Relaxed structures: YSi

In YSi, one Y atom in 16 was replaced by Zr, La or Hf. All runs used one cell of 32 atoms, in which the atoms and the lattice relaxed.

YSi (Cmcm), relaxed in HISS:
{"group": "Cmcm", "cell": {"a": 4.276, "b": 10.524, "c": 3.814}, "sites": [["Si", "4c", 0, 0.4244, 0.25], ["Y", "4c", 0, 0.1403, 0.25]]}

Zr substituting for Y in YSi (Cmcm), 1 in 16, relaxed in r2SCAN:
{"group": "Fmm2", "cell": {"a": 8.512, "b": 15.329, "c": 21.035}, "sites": [["Si", "4a", 0, 0, 0.3559], ["Si", "4a", 0, 0, 0.8504], ["Si", "8b", 0.25, 0.25, 0.0995], ["Si", "8c", 0, 0.1246, 0.2758], ["Si", "8c", 0, 0.1249, 0.7743], ["Si", "8c", 0, 0.249, 0.8494], ["Si", "8d", 0.2475, 0, 0.5996], ["Si", "16e", 0.2452, 0.1231, 0.5234], ["Y", "4a", 0, 0, 0.9921], ["Y", "8b", 0.25, 0.25, 0.242], ["Y", "8c", 0, 0.1243, 0.1325], ["Y", "8c", 0, 0.1247, 0.6322], ["Y", "8c", 0, 0.2481, 0.9917], ["Y", "8d", 0.2499, 0, 0.7428], ["Y", "16e", 0.2479, 0.1246, 0.3834], ["Zr", "4a", 0, 0, 0.4949]]}

Zr substituting for Y in YSi (Cmcm), 1 in 16, relaxed in PBEsol:
{"group": "Fmm2", "cell": {"a": 8.411, "b": 15.193, "c": 20.831}, "sites": [["Si", "4a", 0, 0, 0.1439], ["Si", "4a", 0, 0, 0.6494], ["Si", "8b", 0.25, 0.25, 0.4003], ["Si", "8c", 0, 0.1244, 0.2244], ["Si", "8c", 0, 0.1249, 0.726], ["Si", "8c", 0, 0.249, 0.6502], ["Si", "8d", 0.2474, 0, 0.9], ["Si", "16e", 0.2449, 0.1231, 0.9769], ["Y", "4a", 0, 0, 0.5079], ["Y", "8b", 0.25, 0.25, 0.258], ["Y", "8c", 0, 0.1243, 0.3675], ["Y", "8c", 0, 0.1249, 0.8678], ["Y", "8c", 0, 0.2481, 0.5082], ["Y", "8d", 0.2499, 0, 0.7572], ["Y", "16e", 0.2481, 0.1247, 0.1166], ["Zr", "4a", 0, 0, 0.0052]]}

Zr substituting for Y in YSi (Cmcm), 1 in 16, relaxed in HSE06:
{"group": "Fmm2", "cell": {"a": 8.491, "b": 15.265, "c": 20.988}, "sites": [["Si", "4a", 0, 0, 0.3563], ["Si", "4a", 0, 0, 0.8507], ["Si", "8b", 0.25, 0.25, 0.0995], ["Si", "8c", 0, 0.1245, 0.2758], ["Si", "8c", 0, 0.1249, 0.7741], ["Si", "8c", 0, 0.2489, 0.8494], ["Si", "8d", 0.2475, 0, 0.5999], ["Si", "16e", 0.2451, 0.123, 0.5232], ["Y", "4a", 0, 0, 0.9921], ["Y", "8b", 0.25, 0.25, 0.242], ["Y", "8c", 0, 0.1241, 0.1325], ["Y", "8c", 0, 0.1246, 0.6321], ["Y", "8c", 0, 0.248, 0.9918], ["Y", "8d", 0.2498, 0, 0.7429], ["Y", "16e", 0.2478, 0.1246, 0.3834], ["Zr", "4a", 0, 0, 0.4949]]}

La substituting for Y in YSi (Cmcm), 1 in 16, relaxed in r2SCAN:
{"group": "Fmm2", "cell": {"a": 8.621, "b": 15.402, "c": 21.22}, "sites": [["La", "4a", 0, 0, 0.4904], ["Si", "4a", 0, 0, 0.3462], ["Si", "4a", 0, 0, 0.8503], ["Si", "8b", 0.25, 0.25, 0.1012], ["Si", "8c", 0, 0.1251, 0.7747], ["Si", "8c", 0, 0.1253, 0.2737], ["Si", "8c", 0, 0.2493, 0.3509], ["Si", "8d", 0.2469, 0, 0.101], ["Si", "16e", 0.2464, 0.1266, 0.0258], ["Y", "4a", 0, 0, 0.9927], ["Y", "8b", 0.25, 0.25, 0.2427], ["Y", "8c", 0, 0.1251, 0.633], ["Y", "8c", 0, 0.1257, 0.133], ["Y", "8c", 0, 0.2496, 0.4929], ["Y", "8d", 0.2497, 0, 0.7417], ["Y", "16e", 0.2486, 0.1253, 0.8819]]}

La substituting for Y in YSi (Cmcm), 1 in 16, relaxed in PBEsol:
{"group": "Fmm2", "cell": {"a": 8.518, "b": 15.255, "c": 21.003}, "sites": [["La", "4a", 0, 0, 0.4904], ["Si", "4a", 0, 0, 0.3467], ["Si", "4a", 0, 0, 0.8506], ["Si", "8b", 0.25, 0.25, 0.1015], ["Si", "8c", 0, 0.125, 0.7745], ["Si", "8c", 0, 0.1255, 0.2734], ["Si", "8c", 0, 0.2494, 0.351], ["Si", "8d", 0.247, 0, 0.1011], ["Si", "16e", 0.2464, 0.1265, 0.0255], ["Y", "4a", 0, 0, 0.9928], ["Y", "8b", 0.25, 0.25, 0.2426], ["Y", "8c", 0, 0.1249, 0.633], ["Y", "8c", 0, 0.1257, 0.133], ["Y", "8c", 0, 0.2495, 0.4928], ["Y", "8d", 0.2497, 0, 0.7417], ["Y", "16e", 0.2489, 0.1252, 0.882]]}

La substituting for Y in YSi (Cmcm), 1 in 16, relaxed in HSE06:
{"group": "Fmm2", "cell": {"a": 8.597, "b": 15.342, "c": 21.171}, "sites": [["La", "4a", 0, 0, 0.4907], ["Si", "4a", 0, 0, 0.3467], ["Si", "4a", 0, 0, 0.8504], ["Si", "8b", 0.25, 0.25, 0.1014], ["Si", "8c", 0, 0.1251, 0.7745], ["Si", "8c", 0, 0.1253, 0.2736], ["Si", "8c", 0, 0.2493, 0.351], ["Si", "8d", 0.2471, 0, 0.101], ["Si", "16e", 0.2465, 0.1265, 0.0256], ["Y", "4a", 0, 0, 0.9928], ["Y", "8b", 0.25, 0.25, 0.2426], ["Y", "8c", 0, 0.1251, 0.633], ["Y", "8c", 0, 0.1257, 0.133], ["Y", "8c", 0, 0.2495, 0.4929], ["Y", "8d", 0.2498, 0, 0.7418], ["Y", "16e", 0.2488, 0.1253, 0.8819]]}

Hf substituting for Y in YSi (Cmcm), 1 in 16, relaxed in r2SCAN:
{"group": "Fmm2", "cell": {"a": 8.502, "b": 15.318, "c": 21.017}, "sites": [["Hf", "4a", 0, 0, 0.0051], ["Si", "4a", 0, 0, 0.1431], ["Si", "4a", 0, 0, 0.6496], ["Si", "8b", 0.25, 0.25, 0.4006], ["Si", "8c", 0, 0.1247, 0.224], ["Si", "8c", 0, 0.1248, 0.7257], ["Si", "8c", 0, 0.2488, 0.6506], ["Si", "8d", 0.2468, 0, 0.9003], ["Si", "16e", 0.2441, 0.1225, 0.9769], ["Y", "4a", 0, 0, 0.5081], ["Y", "8b", 0.25, 0.25, 0.2581], ["Y", "8c", 0, 0.1242, 0.3677], ["Y", "8c", 0, 0.1247, 0.8679], ["Y", "8c", 0, 0.2481, 0.5083], ["Y", "8d", 0.2499, 0, 0.257], ["Y", "16e", 0.2478, 0.1246, 0.1165]]}

Hf substituting for Y in YSi (Cmcm), 1 in 16, relaxed in PBEsol:
{"group": "Fmm2", "cell": {"a": 8.405, "b": 15.18, "c": 20.814}, "sites": [["Hf", "4a", 0, 0, 0.4948], ["Si", "4a", 0, 0, 0.3568], ["Si", "4a", 0, 0, 0.8506], ["Si", "8b", 0.25, 0.25, 0.0996], ["Si", "8c", 0, 0.1245, 0.2757], ["Si", "8c", 0, 0.1248, 0.774], ["Si", "8c", 0, 0.2489, 0.8498], ["Si", "8d", 0.2469, 0, 0.6001], ["Si", "16e", 0.2442, 0.1226, 0.5229], ["Y", "4a", 0, 0, 0.9919], ["Y", "8b", 0.25, 0.25, 0.2419], ["Y", "8c", 0, 0.1243, 0.1323], ["Y", "8c", 0, 0.1249, 0.6321], ["Y", "8c", 0, 0.2482, 0.9917], ["Y", "8d", 0.2499, 0, 0.2429], ["Y", "16e", 0.248, 0.1246, 0.3834]]}

Hf substituting for Y in YSi (Cmcm), 1 in 16, relaxed in HISS:
{"group": "Fmm2", "cell": {"a": 8.476, "b": 15.221, "c": 20.939}, "sites": [["Hf", "4a", 0, 0, 0.4947], ["Si", "4a", 0, 0, 0.3568], ["Si", "4a", 0, 0, 0.8504], ["Si", "8b", 0.25, 0.25, 0.0992], ["Si", "8c", 0, 0.1246, 0.2762], ["Si", "8c", 0, 0.1249, 0.7744], ["Si", "8c", 0, 0.2488, 0.8492], ["Si", "8d", 0.247, 0, 0.5997], ["Si", "16e", 0.2447, 0.1227, 0.5232], ["Y", "4a", 0, 0, 0.9919], ["Y", "8b", 0.25, 0.25, 0.242], ["Y", "8c", 0, 0.1241, 0.1324], ["Y", "8c", 0, 0.1245, 0.6321], ["Y", "8c", 0, 0.2482, 0.9917], ["Y", "8d", 0.25, 0, 0.743], ["Y", "16e", 0.2479, 0.1246, 0.3835]]}

Hf substituting for Y in YSi (Cmcm), 1 in 16, relaxed in HSE06:
{"group": "Fmm2", "cell": {"a": 8.482, "b": 15.26, "c": 20.973}, "sites": [["Hf", "4a", 0, 0, 0.4947], ["Si", "4a", 0, 0, 0.357], ["Si", "4a", 0, 0, 0.8507], ["Si", "8b", 0.25, 0.25, 0.0995], ["Si", "8c", 0, 0.1247, 0.2758], ["Si", "8c", 0, 0.1249, 0.7741], ["Si", "8c", 0, 0.2488, 0.8494], ["Si", "8d", 0.2471, 0, 0.6], ["Si", "16e", 0.2446, 0.1227, 0.523], ["Y", "4a", 0, 0, 0.9919], ["Y", "8b", 0.25, 0.25, 0.242], ["Y", "8c", 0, 0.1241, 0.1324], ["Y", "8c", 0, 0.1245, 0.6321], ["Y", "8c", 0, 0.2481, 0.9917], ["Y", "8d", 0.25, 0, 0.743], ["Y", "16e", 0.2478, 0.1246, 0.3834]]}
